Trigonal AgCrSeTe from first principles

The starting structure is that of AgCrSe2 (R3m), with 1/2 of the Se replaced by Te in one ordered arrangement.

PBEsol: plane-wave DFT (VASP), gave the structure
SevenNet-0: machine-learned potential, relaxed for itself
MS2: meta-GGA DFT (GPAW), at the PBEsol geometry
PBE: plane-wave DFT (GPAW), at the PBEsol geometry

Computing times, on virtual CPUs of a shared server
Method | k-points | One run
PBEsol (VASP) | 9×9×9 | not given
PBE (GPAW) | 9×9×9 | 11 min on 2 CPUs
MS2 (GPAW) | 9×9×9 | 11 min on 6 CPUs
HSE06 (VASP) | 5×5×5 | not given
SevenNet-0 | n/a | under 1 s on 1 CPU
One run is the wall time to compute the 4-atom cell from scratch, at fixed geometry with those k-points, plus any analysis of its bands, orbitals and charges, which differs between methods.

Spin-orbit coupling is left out of the properties listed below, though the crystal holds Te. The spins were started parallel, and another order may lie lower. A review of the runs doubts the band gap from PBE (GPAW), as the k-points may have missed a band edge, or a crossing of bands.

The crystal is trigonal (R3m). Its primitive cell in extended XYZ format, in Å:
4
Lattice="-1.9098 -1.1026 -7.0846 0 2.2053 -7.0846 1.9098 -1.1026 -7.0846" pbc="T T T"
Cr 0 0 -21.125
Se 0 0 -5.623
Ag 0 0 -18.177
Te 0 0 -15.525

At 0 K, PBEsol finds no imaginary vibration at the zone centre.

Band gap (eV): PBEsol gives 0.00, MS2 gives 0.47, PBE gives 0.10
Formation energy (eV/atom): PBEsol gives −0.167, SevenNet-0 gives −0.276
Spin moment per atom (μB): PBEsol gives 0.75, MS2 gives 0.75, PBE gives 0.75
Volume per atom (Å³): PBEsol gives 22.38, SevenNet-0 gives 23.59
Bulk modulus (GPa): SevenNet-0 gives 54
Harmonic-mean electron mass (m_e): MS2 gives 0.569
Harmonic-mean hole mass (m_e): MS2 gives 0.25
Shear modulus (GPa): SevenNet-0 gives 8
Highest TO phonon at Γ (cm⁻¹): PBEsol gives 255, SevenNet-0 gives 210

It has no band gap in PBEsol. Local-orbital LDA in the program CP2K disagrees on the shear modulus, giving 25 GPa.